Relaxed structures: NiCu2Al

Films of NiCu2Al with (100) faces were cut to different thicknesses. Each has the bulk's composition, and bare surfaces. The in-plane lattice was held at the bulk's, and all atoms relaxed.

NiCu2Al (I-4m2), relaxed in PBEsol (our DFT code):
{"group": "I-4m2", "cell": {"a": 3.624, "c": 7.038}, "sites": [["Al", "2c", 0, 0.5, 0.25], ["Cu", "2a", 0, 0, 0], ["Cu", "2d", 0, 0.5, 0.75], ["Ni", "2b", 0, 0, 0.5]]}

NiCu2Al (I-4m2), relaxed in r2SCAN+rVV10 (our DFT code):
{"group": "I-4m2", "cell": {"a": 3.632, "c": 6.992}, "sites": [["Al", "2c", 0, 0.5, 0.25], ["Cu", "2a", 0, 0, 0], ["Cu", "2d", 0, 0.5, 0.75], ["Ni", "2b", 0, 0, 0.5]]}

NiCu2Al (I-4m2), relaxed in LDA (SIESTA):
{"group": "I-4m2", "cell": {"a": 3.597, "c": 6.914}, "sites": [["Al", "2c", 0, 0.5, 0.25], ["Cu", "2a", 0, 0, 0], ["Cu", "2d", 0, 0.5, 0.75], ["Ni", "2b", 0, 0, 0.5]]}

The (100) surface of NiCu2Al (I-4m2), 3.6 Å film, relaxed in r2SCAN (our DFT code):
8
Lattice="6.9987 0 0 0 3.6474 0 0 0 14.8123" pbc="T T F"
Cu 3.442 1.824 6.342
Al 1.562 0 6.515
Cu 5.443 0 6.453
Ni 0.051 1.824 6.887
Ni 3.55 0 7.925
Al 5.061 1.824 8.297
Cu 1.943 1.824 8.359
Cu 6.942 0 8.471

The (100) surface of NiCu2Al (I-4m2), 3.6 Å film, relaxed in PBEsol (our DFT code):
8
Lattice="7.0379 0 0 0 3.6244 0 0 0 14.8123" pbc="T T F"
Cu 3.486 1.812 6.372
Al 1.595 0 6.506
Cu 5.439 0 6.472
Ni 0.037 1.812 6.848
Ni 3.556 0 7.965
Cu 1.92 1.812 8.341
Al 5.114 1.812 8.306
Cu 7.005 0 8.44

The (100) surface of NiCu2Al (I-4m2), 3.6 Å film, relaxed in r2SCAN+rVV10 (our DFT code):
8
Lattice="6.9917 0 0 0 3.6324 0 0 0 14.8123" pbc="T T F"
Cu 3.451 1.816 6.352
Al 1.568 0 6.5
Cu 5.424 0 6.462
Ni 0.044 1.816 6.872
Ni 3.54 0 7.941
Al 5.064 1.816 8.312
Cu 1.928 1.816 8.35
Cu 6.947 0 8.461

The (100) surface of NiCu2Al (I-4m2), 3.6 Å film, relaxed in LDA (SIESTA):
8
Lattice="6.9205 0 0 0 3.5948 0 0 0 14.8123" pbc="T T F"
Cu 3.446 1.797 6.362
Al 1.545 0 6.474
Cu 5.363 0 6.467
Ni 0.027 1.797 6.875
Ni 3.488 0 7.937
Cu 1.902 1.797 8.345
Al 5.006 1.797 8.338
Cu 6.906 0 8.45

The (100) surface of NiCu2Al (I-4m2), 5.4 Å film, relaxed in r2SCAN (our DFT code):
12
Lattice="6.9987 0 0 0 3.6474 0 0 0 16.6245" pbc="T T F"
Al 1.695 0 6.493
Cu 5.273 0 6.51
Ni 0.03 1.824 6.607
Cu 3.486 1.824 6.563
Ni 3.515 0 8.312
Cu 6.991 0 8.312
Cu 1.766 1.824 8.312
Al 5.254 1.824 8.312
Ni 0.03 1.824 10.017
Al 1.695 0 10.131
Cu 5.273 0 10.114
Cu 3.486 1.824 10.062

The (100) surface of NiCu2Al (I-4m2), 5.4 Å film, relaxed in PBEsol (our DFT code):
12
Lattice="7.0379 0 0 0 3.6244 0 0 0 16.6245" pbc="T T F"
Al 1.705 0 6.492
Cu 5.301 0 6.517
Ni 0.025 1.812 6.619
Cu 3.51 1.812 6.574
Ni 3.529 0 8.312
Cu 7.036 0 8.312
Cu 1.777 1.812 8.312
Al 5.283 1.812 8.312
Ni 0.025 1.812 10.006
Al 1.705 0 10.133
Cu 5.301 0 10.107
Cu 3.51 1.812 10.051

The (100) surface of NiCu2Al (I-4m2), 5.4 Å film, relaxed in r2SCAN+rVV10 (our DFT code):
12
Lattice="6.9917 0 0 0 3.6324 0 0 0 16.6245" pbc="T T F"
Al 1.694 0 6.485
Cu 5.267 0 6.514
Ni 0.027 1.816 6.609
Cu 3.484 1.816 6.566
Ni 3.508 0 8.312
Cu 6.989 0 8.312
Cu 1.764 1.816 8.312
Al 5.249 1.816 8.312
Ni 0.027 1.816 10.015
Al 1.694 0 10.14
Cu 5.267 0 10.111
Cu 3.484 1.816 10.059

The (100) surface of NiCu2Al (I-4m2), 5.4 Å film, relaxed in LDA (SIESTA):
12
Lattice="6.9205 0 0 0 3.5948 0 0 0 16.6245" pbc="T T F"
Al 1.667 0 6.474
Cu 5.218 0 6.509
Ni 0.022 1.797 6.634
Cu 3.455 1.797 6.582
Cu 0 0 8.312
Ni 3.475 0 8.312
Cu 1.751 1.797 8.312
Al 5.194 1.797 8.312
Ni 0.022 1.797 9.991
Cu 3.455 1.797 10.042
Cu 5.218 0 10.116
Al 1.667 0 10.15

The (100) surface of NiCu2Al (I-4m2), 7.2 Å film, relaxed in r2SCAN (our DFT code):
16
Lattice="6.9987 0 0 0 3.6474 0 0 0 18.4368" pbc="T T F"
Al 1.684 0 6.489
Cu 5.287 0 6.511
Cu 3.463 1.824 6.545
Ni 0.045 1.824 6.594
Ni 3.505 0 8.28
Cu 1.746 1.824 8.327
Al 5.263 1.824 8.284
Cu 0.003 0 8.354
Cu 5.246 0 10.11
Cu 3.503 1.824 10.083
Al 1.763 0 10.153
Ni 0.005 1.824 10.157
Ni 3.545 0 11.842
Cu 6.962 0 11.892
Cu 1.787 1.824 11.926
Al 5.183 1.824 11.948

The (100) surface of NiCu2Al (I-4m2), 7.2 Å film, relaxed in PBEsol (our DFT code):
16
Lattice="7.0379 0 0 0 3.6244 0 0 0 18.4368" pbc="T T F"
Al 1.696 0 6.496
Cu 5.314 0 6.519
Ni 0.033 1.812 6.611
Cu 3.493 1.812 6.559
Ni 3.525 0 8.289
Cu 1.758 1.812 8.325
Al 5.291 1.812 8.293
Cu 0.004 0 8.357
Al 1.772 0 10.144
Cu 5.277 0 10.112
Ni 0.006 1.812 10.148
Cu 3.523 1.812 10.08
Ni 3.552 0 11.826
Cu 7.012 0 11.878
Cu 1.795 1.812 11.918
Al 5.214 1.812 11.94

The (100) surface of NiCu2Al (I-4m2), 7.2 Å film, relaxed in r2SCAN+rVV10 (our DFT code):
16
Lattice="6.9917 0 0 0 3.6324 0 0 0 18.4368" pbc="T T F"
Al 1.683 0 6.485
Cu 5.28 0 6.515
Ni 0.04 1.816 6.599
Cu 3.464 1.816 6.55
Ni 3.501 0 8.285
Cu 1.745 1.816 8.327
Al 5.257 1.816 8.289
Cu 0.005 0 8.354
Al 1.761 0 10.148
Cu 5.241 0 10.11
Cu 3.501 1.816 10.083
Ni 0.005 1.816 10.152
Ni 3.536 0 11.837
Cu 6.96 0 11.887
Cu 1.784 1.816 11.922
Al 5.179 1.816 11.952

The (100) surface of NiCu2Al (I-4m2), 7.2 Å film, relaxed in LDA (SIESTA):
16
Lattice="6.9205 0 0 0 3.5948 0 0 0 18.4368" pbc="T T F"
Al 1.657 0 6.488
Cu 5.23 0 6.527
Ni 0.028 1.797 6.633
Cu 3.442 1.797 6.579
Ni 3.468 0 8.295
Cu 1.729 1.797 8.33
Al 5.205 1.797 8.308
Cu 0.003 0 8.367
Al 1.745 0 10.128
Cu 5.189 0 10.107
Ni 0.007 1.797 10.142
Cu 3.464 1.797 10.069
Ni 3.488 0 11.804
Cu 6.902 0 11.858
Cu 1.769 1.797 11.91
Al 5.118 1.797 11.949

The (100) surface of NiCu2Al (I-4m2), 9.1 Å film, relaxed in r2SCAN (our DFT code):
20
Lattice="6.9987 0 0 0 3.6474 0 0 0 20.249" pbc="T T F"
Al 1.671 0 6.452
Cu 5.297 0 6.502
Cu 3.452 1.824 6.521
Ni 0.05 1.824 6.598
Cu 0.006 0 8.348
Ni 3.507 0 8.263
Cu 1.762 1.824 8.324
Al 5.244 1.824 8.269
Al 1.791 0 10.125
Cu 5.223 0 10.125
Cu 3.52 1.824 10.125
Ni 6.978 1.824 10.125
Cu 0.006 0 11.901
Cu 1.762 1.824 11.925
Ni 3.507 0 11.986
Al 5.244 1.824 11.98
Cu 5.297 0 13.747
Ni 0.05 1.824 13.651
Cu 3.452 1.824 13.728
Al 1.671 0 13.797

The (100) surface of NiCu2Al (I-4m2), 9.1 Å film, relaxed in PBEsol (our DFT code):
20
Lattice="7.0379 0 0 0 3.6244 0 0 0 20.249" pbc="T T F"
Al 1.684 0 6.468
Cu 5.322 0 6.518
Cu 3.487 1.812 6.543
Ni 0.033 1.812 6.618
Ni 3.527 0 8.277
Cu 1.771 1.812 8.322
Al 5.275 1.812 8.288
Cu 0.007 0 8.357
Al 1.799 0 10.125
Cu 5.254 0 10.125
Cu 3.532 1.812 10.125
Ni 7.028 1.812 10.125
Cu 0.007 0 11.892
Cu 1.771 1.812 11.927
Ni 3.527 0 11.972
Al 5.275 1.812 11.961
Ni 0.033 1.812 13.631
Cu 5.322 0 13.731
Cu 3.487 1.812 13.706
Al 1.684 0 13.781

The (100) surface of NiCu2Al (I-4m2), 9.1 Å film, relaxed in r2SCAN+rVV10 (our DFT code):
20
Lattice="6.9917 0 0 0 3.6324 0 0 0 20.249" pbc="T T F"
Al 1.671 0 6.453
Cu 5.29 0 6.51
Cu 3.455 1.816 6.531
Ni 0.043 1.816 6.605
Ni 3.503 0 8.271
Cu 1.76 1.816 8.325
Al 5.24 1.816 8.279
Cu 0.007 0 8.353
Al 1.788 0 10.125
Cu 5.219 0 10.125
Cu 3.514 1.816 10.125
Ni 6.976 1.816 10.125
Cu 0.007 0 11.896
Cu 1.76 1.816 11.924
Ni 3.503 0 11.978
Al 5.24 1.816 11.97
Ni 0.043 1.816 13.644
Cu 5.29 0 13.739
Cu 3.455 1.816 13.718
Al 1.671 0 13.796

The (100) surface of NiCu2Al (I-4m2), 9.1 Å film, relaxed in LDA (SIESTA):
20
Lattice="6.9205 0 0 0 3.5948 0 0 0 20.249" pbc="T T F"
Al 1.643 0 6.466
Cu 5.24 0 6.536
Cu 3.434 1.797 6.57
Ni 0.03 1.797 6.652
Ni 3.466 0 8.29
Cu 1.744 1.797 8.338
Al 5.186 1.797 8.309
Cu 0.008 0 8.379
Al 1.773 0 10.125
Cu 5.162 0 10.125
Cu 3.473 1.797 10.125
Ni 6.911 1.797 10.125
Cu 0.008 0 11.87
Cu 1.744 1.797 11.911
Al 5.186 1.797 11.94
Ni 3.466 0 11.959
Ni 0.03 1.797 13.597
Cu 5.24 0 13.713
Cu 3.434 1.797 13.679
Al 1.643 0 13.783
